Relaxed structures: Li2MgZrSe4

One point defect at a time was put into Li2MgZrSe4: Zr-on-Mg antisite; Zr vacancy. The perfect cell has 32 atoms. Its lattice was held, and the atoms relaxed.

Li2MgZrSe4 (P2/m), relaxed in r2SCAN (VASP):
{"group": "P2/m", "cell": {"a": 6.675, "b": 3.864, "c": 6.741, "beta": 108.96}, "sites": [["Li", "1a", 0, 0, 0], ["Li", "1e", 0.5, 0.5, 0], ["Mg", "1f", 0, 0.5, 0.5], ["Se", "2m", 0.249, 0, 0.7392], ["Se", "2n", 0.257, 0.5, 0.2545], ["Zr", "1g", 0.5, 0, 0.5]]}

A neutral Zr-on-Mg antisite in Li2MgZrSe4 (P2/m), 32-atom cell, relaxed in r2SCAN (VASP):
{"group": "C2/m", "cell": {"a": 13.349, "b": 15.456, "c": 7.794, "beta": 125.12}, "sites": [["Li", "2a", 0, 0, 0], ["Li", "2b", 0, 0.5, 0], ["Li", "4g", 0, 0.2423, 0], ["Li", "8j", 0.2438, 0.127, 0.9866], ["Mg", "2c", 0, 0, 0.5], ["Mg", "4h", 0, 0.2473, 0.5], ["Se", "4i", 0.2474, 0.5, 0.7467], ["Se", "4i", 0.2486, 0.5, 0.2513], ["Se", "8j", 0.0026, 0.3754, 0.2585], ["Se", "8j", 0.0038, 0.1241, 0.2574], ["Se", "8j", 0.2493, 0.2499, 0.2517], ["Zr", "2d", 0, 0.5, 0.5], ["Zr", "8j", 0.2471, 0.1258, 0.499]]}

A neutral Zr-on-Mg antisite in Li2MgZrSe4 (P2/m), 32-atom cell, relaxed in PBEsol (VASP):
{"group": "C2/m", "cell": {"a": 13.242, "b": 15.308, "c": 7.719, "beta": 125.13}, "sites": [["Li", "2a", 0, 0, 0], ["Li", "2b", 0, 0.5, 0], ["Li", "4g", 0, 0.2439, 0], ["Li", "8j", 0.2451, 0.127, 0.9885], ["Mg", "2c", 0, 0, 0.5], ["Mg", "4h", 0, 0.247, 0.5], ["Se", "4i", 0.2472, 0.5, 0.2505], ["Se", "4i", 0.2488, 0.5, 0.7519], ["Se", "8j", 0.0011, 0.3752, 0.2547], ["Se", "8j", 0.0035, 0.124, 0.2552], ["Se", "8j", 0.2486, 0.2502, 0.2506], ["Zr", "2d", 0, 0.5, 0.5], ["Zr", "8j", 0.2484, 0.1251, 0.4972]]}

A neutral Zr vacancy in Li2MgZrSe4 (P2/m), 32-atom cell, relaxed in r2SCAN (VASP):
{"group": "C2/m", "cell": {"a": 13.349, "b": 15.456, "c": 7.794, "beta": 125.12}, "sites": [["Li", "2a", 0, 0, 0], ["Li", "2b", 0, 0.5, 0], ["Li", "4g", 0, 0.2481, 0], ["Li", "8j", 0.2459, 0.119, 0.9857], ["Mg", "8j", 0.2456, 0.1225, 0.5031], ["Se", "4i", 0.2443, 0.5, 0.2523], ["Se", "4i", 0.2447, 0.5, 0.7419], ["Se", "8j", 0.0001, 0.3756, 0.7431], ["Se", "8j", 0.0004, 0.1278, 0.7468], ["Se", "8j", 0.2457, 0.2536, 0.7404], ["Zr", "2d", 0, 0.5, 0.5], ["Zr", "4h", 0, 0.2424, 0.5]]}

A neutral Zr vacancy in Li2MgZrSe4 (P2/m), 32-atom cell, relaxed in PBEsol (VASP):
{"group": "C2/m", "cell": {"a": 13.242, "b": 15.308, "c": 7.719, "beta": 125.13}, "sites": [["Li", "2a", 0, 0, 0], ["Li", "2b", 0, 0.5, 0], ["Li", "4g", 0, 0.2462, 0], ["Li", "8j", 0.2461, 0.1219, 0.9856], ["Mg", "8j", 0.2465, 0.1227, 0.5059], ["Se", "4i", 0.2451, 0.5, 0.7437], ["Se", "4i", 0.2459, 0.5, 0.2492], ["Se", "8j", 0.001, 0.1261, 0.7449], ["Se", "8j", 0.0013, 0.3755, 0.7462], ["Se", "8j", 0.2468, 0.2549, 0.7437], ["Zr", "2d", 0, 0.5, 0.5], ["Zr", "4h", 0, 0.2435, 0.5]]}
